Relaxed structures: Co

Films of Co with (001) faces were cut to different thicknesses. Each has the bulk's composition, and bare surfaces. The in-plane lattice was held at the bulk's, and all atoms relaxed.

The (001) surface of Co (Fm-3m), 3.5 Å film, spin-polarized, relaxed in PBE (VASP):
2
Lattice="2.4849 0 0 0 2.4849 0 0 0 14.7606" pbc="T T F"
Co 1.242 1.242 6.584
Co 0 0 8.177

The (001) surface of Co (Fm-3m), 8.8 Å film, spin-polarized, relaxed in PBE (VASP):
5
Lattice="2.4849 0 0 0 2.4849 0 0 0 20.0423" pbc="T T F"
Co 1.242 1.242 6.553
Co 0 0 8.247
Co 1.242 1.242 10.021
Co 0 0 11.796
Co 1.242 1.242 13.489

The (001) surface of Co (Fm-3m), 19.4 Å film, spin-polarized, relaxed in PBE (VASP):
11
Lattice="2.4849 0 0 0 2.4849 0 0 0 30.6058" pbc="T T F"
Co 1.242 1.242 6.552
Co 0 0 8.242
Co 1.242 1.242 10.026
Co 0 0 11.78
Co 1.242 1.242 13.543
Co 0 0 15.303
Co 1.242 1.242 17.063
Co 0 0 18.825
Co 1.242 1.242 20.58
Co 0 0 22.364
Co 1.242 1.242 24.053
